Relaxed structures: Cs2BaHfS4

In Cs2BaHfS4, one Ba atom in 4 was replaced by K or Sc. All runs used one cell of 32 atoms, in which the atoms and the lattice relaxed.

K substituting for Ba in Cs2BaHfS4 (P-3m1), 1 in 4, relaxed in PBE (VASP):
{"group": "P-3m1", "cell": {"a": 8.084, "c": 17.361}, "sites": [["Ba", "3f", 0, 0.5, 0.5], ["Cs", "2d", "1/3", "2/3", 0.7514], ["Cs", "6i", 0.1668, 0.3335, 0.2517], ["Hf", "1a", 0, 0, 0], ["Hf", "3e", 0, 0.5, 0], ["K", "1b", 0, 0, 0.5], ["S", "2d", "1/3", "2/3", 0.0752], ["S", "2d", "1/3", "2/3", 0.3825], ["S", "6i", 0.1666, 0.3332, 0.9249], ["S", "6i", 0.1688, 0.3377, 0.6192]]}

Sc substituting for Ba in Cs2BaHfS4 (P-3m1), 1 in 4, relaxed in PBE (VASP):
{"group": "P-3m1", "cell": {"a": 8.105, "c": 16.803}, "sites": [["Ba", "3f", 0, 0.5, 0.5], ["Cs", "2d", "1/3", "2/3", 0.725], ["Cs", "6i", 0.1624, 0.3249, 0.2509], ["Hf", "1a", 0, 0, 0], ["Hf", "3e", 0, 0.5, 0], ["S", "2d", "1/3", "2/3", 0.0776], ["S", "2d", "1/3", "2/3", 0.3766], ["S", "6i", 0.1451, 0.2902, 0.6021], ["S", "6i", 0.1672, 0.3343, 0.9223], ["Sc", "1b", 0, 0, 0.5]]}
